Relaxed structures: TiGaF5

In TiGaF5, one Ti atom in 4 was replaced by Sc or La. All runs used one cell of 28 atoms, in which the atoms and the lattice relaxed.

TiGaF5 (C2/c), relaxed in PBEsol:
{"group": "C2/c", "cell": {"a": 8.468, "b": 7.46, "c": 7.508, "beta": 105.23}, "sites": [["F", "4e", 0, 0.0715, 0.75], ["F", "8f", 0.0523, 0.2333, 0.0814], ["F", "8f", 0.2176, 0.0549, 0.5493], ["Ga", "4e", 0, 0.4694, 0.25], ["Ti", "4a", 0, 0, 0]]}

Sc substituting for Ti in TiGaF5 (C2/c), 1 in 4, spin-polarized, relaxed in PBEsol:
28
Lattice="-0.1114 -7.2595 -0.0799 -1.6627 -3.7356 -7.0548 8.9806 0.1391 0.0049" pbc="T T T"
Sc -1.661 -10.843 -7.039
F 2.483 -5.569 -6.81
F 7.112 -8.789 -6.67
F 0.36 -3.611 -6.496
F 4.09 -7.628 -6.33
F 1.562 -7.779 -5.588
Ga 2.167 -3.706 -5.504
Ga 6.318 -7.305 -5.284
F 7.101 -4.017 -4.985
F -0.611 -7.706 -4.205
F 0.967 -5.507 -4.225
F 5.684 -9.221 -4.114
F 4.672 -4.406 -3.98
Ti 1.098 -7.227 -3.709
F 2.848 -7.211 -3.39
Ti 6.162 -3.646 -3.385
F 1.304 -1.894 -3.049
F 6.722 -5.206 -2.563
F 7.737 -2.843 -2.532
F 0.556 -6.788 -1.958
Ga 5.551 -7.083 -1.898
Ga 0.622 -3.15 -1.768
F 5.177 -3.15 -1.749
F 2.532 -3.426 -1.078
F 4.193 -5.402 -0.683
F 7.071 -7.152 -0.444
F 0.268 -1.881 -0.415
Ti 4.201 -3.641 -0.144

La substituting for Ti in TiGaF5 (C2/c), 1 in 4, spin-polarized, relaxed in PBEsol:
{"group": "P-1", "cell": {"a": 7.129, "b": 7.95, "c": 8.711, "alpha": 97.9, "beta": 94.15, "gamma": 108.42}, "sites": [["F", "2i", 0.0097, 0.7349, 0.6008], ["F", "2i", 0.046, 0.5829, 0.3115], ["F", "2i", 0.0499, 0.3002, 0.0377], ["F", "2i", 0.1767, 0.0795, 0.7868], ["F", "2i", 0.2651, 0.0455, 0.2021], ["F", "2i", 0.2865, 0.5742, 0.5576], ["F", "2i", 0.347, 0.2002, 0.4989], ["F", "2i", 0.3734, 0.7747, 0.8457], ["F", "2i", 0.3753, 0.9233, 0.5949], ["F", "2i", 0.3856, 0.4052, 0.2659], ["Ga", "2i", 0.1487, 0.9952, 0.5738], ["Ga", "2i", 0.2428, 0.5673, 0.1171], ["La", "1a", 0, 0, 0], ["Ti", "1g", 0, 0.5, 0.5], ["Ti", "2i", 0.492, 0.2369, 0.3176]]}
